Relaxed structures: Ti2N

A uniaxial stress strained Ti2N along [001]. Positive strain is tensile. The atoms and the rest of the lattice relaxed, so that the only stress is the imposed one.

Ti2N (P42/mnm), relaxed in OFR2 (VASP):
{"group": "P4_2/mnm", "cell": {"a": 4.922, "c": 3.015}, "sites": [["N", "2a", 0, 0, 0], ["Ti", "4f", 0.2034, 0.7966, 0.5]]}

Ti2N (P42/mnm), -1.5% uniaxial strain along [001], relaxed in r2SCAN (our DFT code):
{"group": "P4_2/mnm", "cell": {"a": 4.951, "c": 2.977}, "sites": [["N", "2a", 0, 0, 0], ["Ti", "4f", 0.203, 0.797, 0.5]]}

Ti2N (P42/mnm), -1.5% uniaxial strain along [001], relaxed in PBEsol (our DFT code):
{"group": "P4_2/mnm", "cell": {"a": 4.918, "c": 2.958}, "sites": [["N", "2a", 0, 0, 0], ["Ti", "4f", 0.2031, 0.7969, 0.5]]}

Ti2N (P42/mnm), -1.5% uniaxial strain along [001], relaxed in AM05 (VASP):
{"group": "P4_2/mnm", "cell": {"a": 4.921, "c": 2.96}, "sites": [["N", "2a", 0, 0, 0], ["Ti", "4f", 0.2032, 0.7968, 0.5]]}

Ti2N (P42/mnm), -1.5% uniaxial strain along [001], relaxed in r2SCAN+D3(BJ) (our DFT code):
{"group": "P4_2/mnm", "cell": {"a": 4.925, "c": 2.964}, "sites": [["N", "2a", 0, 0, 0], ["Ti", "4f", 0.2034, 0.7966, 0.5]]}

Ti2N (P42/mnm), -1.5% uniaxial strain along [001], relaxed in OFR2 (VASP):
{"group": "P4_2/mnm", "cell": {"a": 4.938, "c": 2.97}, "sites": [["N", "2a", 0, 0, 0], ["Ti", "4f", 0.2035, 0.7965, 0.5]]}

Ti2N (P42/mnm), -1.5% uniaxial strain along [001], relaxed in HSE06 (our DFT code):
{"group": "P4_2/mnm", "cell": {"a": 4.928, "c": 2.956}, "sites": [["N", "2a", 0, 0, 0], ["Ti", "4f", 0.2018, 0.7982, 0.5]]}

Ti2N (P42/mnm), -3% uniaxial strain along [001], relaxed in r2SCAN (our DFT code):
{"group": "P4_2/mnm", "cell": {"a": 4.966, "c": 2.932}, "sites": [["N", "2a", 0, 0, 0], ["Ti", "4f", 0.2031, 0.7969, 0.5]]}

Ti2N (P42/mnm), -3% uniaxial strain along [001], relaxed in PBEsol (our DFT code):
{"group": "P4_2/mnm", "cell": {"a": 4.934, "c": 2.913}, "sites": [["N", "2a", 0, 0, 0], ["Ti", "4f", 0.2033, 0.7967, 0.5]]}

Ti2N (P42/mnm), -3% uniaxial strain along [001], relaxed in AM05 (VASP):
{"group": "P4_2/mnm", "cell": {"a": 4.936, "c": 2.915}, "sites": [["N", "2a", 0, 0, 0], ["Ti", "4f", 0.2034, 0.7965, 0.5]]}

Ti2N (P42/mnm), -3% uniaxial strain along [001], relaxed in r2SCAN+D3(BJ) (our DFT code):
{"group": "P4_2/mnm", "cell": {"a": 4.94, "c": 2.919}, "sites": [["N", "2a", 0, 0, 0], ["Ti", "4f", 0.2036, 0.7964, 0.5]]}

Ti2N (P42/mnm), -3% uniaxial strain along [001], relaxed in OFR2 (VASP):
{"group": "P4_2/mnm", "cell": {"a": 4.953, "c": 2.925}, "sites": [["N", "2a", 0, 0, 0], ["Ti", "4f", 0.2037, 0.7963, 0.5]]}

Ti2N (P42/mnm), -3% uniaxial strain along [001], relaxed in HSE06 (our DFT code):
{"group": "P4_2/mnm", "cell": {"a": 4.944, "c": 2.911}, "sites": [["N", "2a", 0, 0, 0], ["Ti", "4f", 0.2018, 0.7982, 0.5]]}

Ti2N (P42/mnm), -4.5% uniaxial strain along [001], relaxed in r2SCAN (our DFT code):
{"group": "P4_2/mnm", "cell": {"a": 4.982, "c": 2.886}, "sites": [["N", "2a", 0, 0, 0], ["Ti", "4f", 0.2033, 0.7967, 0.5]]}

Ti2N (P42/mnm), -4.5% uniaxial strain along [001], relaxed in PBEsol (our DFT code):
{"group": "P4_2/mnm", "cell": {"a": 4.95, "c": 2.868}, "sites": [["N", "2a", 0, 0, 0], ["Ti", "4f", 0.2036, 0.7964, 0.5]]}

Ti2N (P42/mnm), -4.5% uniaxial strain along [001], relaxed in AM05 (VASP):
{"group": "P4_2/mnm", "cell": {"a": 4.953, "c": 2.87}, "sites": [["N", "2a", 0, 0, 0], ["Ti", "4f", 0.2038, 0.7962, 0.5]]}

Ti2N (P42/mnm), -4.5% uniaxial strain along [001], relaxed in r2SCAN+D3(BJ) (our DFT code):
{"group": "P4_2/mnm", "cell": {"a": 4.956, "c": 2.874}, "sites": [["N", "2a", 0, 0, 0], ["Ti", "4f", 0.2038, 0.7962, 0.5]]}

Ti2N (P42/mnm), -4.5% uniaxial strain along [001], relaxed in OFR2 (VASP):
{"group": "P4_2/mnm", "cell": {"a": 4.97, "c": 2.88}, "sites": [["N", "2a", 0, 0, 0], ["Ti", "4f", 0.2039, 0.7961, 0.5]]}

Ti2N (P42/mnm), -4.5% uniaxial strain along [001], relaxed in HSE06 (our DFT code):
{"group": "P4_2/mnm", "cell": {"a": 4.96, "c": 2.866}, "sites": [["N", "2a", 0, 0, 0], ["Ti", "4f", 0.2019, 0.7981, 0.5]]}

Ti2N (P42/mnm), -4.5% uniaxial strain along [001], other dimensions held, relaxed in r2SCAN (our DFT code):
{"group": "P4_2/mnm", "cell": {"a": 4.935, "c": 2.886}, "sites": [["N", "2a", 0, 0, 0], ["Ti", "4f", 0.2039, 0.7961, 0.5]]}

Ti2N (P42/mnm), -4.5% uniaxial strain along [001], other dimensions held, relaxed in PBEsol (our DFT code):
{"group": "P4_2/mnm", "cell": {"a": 4.903, "c": 2.868}, "sites": [["N", "2a", 0, 0, 0], ["Ti", "4f", 0.2042, 0.7958, 0.5]]}

Ti2N (P42/mnm), -4.5% uniaxial strain along [001], other dimensions held, relaxed in AM05 (VASP):
{"group": "P4_2/mnm", "cell": {"a": 4.905, "c": 2.87}, "sites": [["N", "2a", 0, 0, 0], ["Ti", "4f", 0.2043, 0.7957, 0.5]]}

Ti2N (P42/mnm), -4.5% uniaxial strain along [001], other dimensions held, relaxed in r2SCAN+D3(BJ) (our DFT code):
{"group": "P4_2/mnm", "cell": {"a": 4.91, "c": 2.874}, "sites": [["N", "2a", 0, 0, 0], ["Ti", "4f", 0.2043, 0.7957, 0.5]]}

Ti2N (P42/mnm), -4.5% uniaxial strain along [001], other dimensions held, relaxed in OFR2 (VASP):
{"group": "P4_2/mnm", "cell": {"a": 4.922, "c": 2.88}, "sites": [["N", "2a", 0, 0, 0], ["Ti", "4f", 0.2044, 0.7956, 0.5]]}

Ti2N (P42/mnm), -4.5% uniaxial strain along [001], other dimensions held, relaxed in HSE06 (our DFT code):
{"group": "P4_2/mnm", "cell": {"a": 4.912, "c": 2.866}, "sites": [["N", "2a", 0, 0, 0], ["Ti", "4f", 0.2028, 0.7972, 0.5]]}
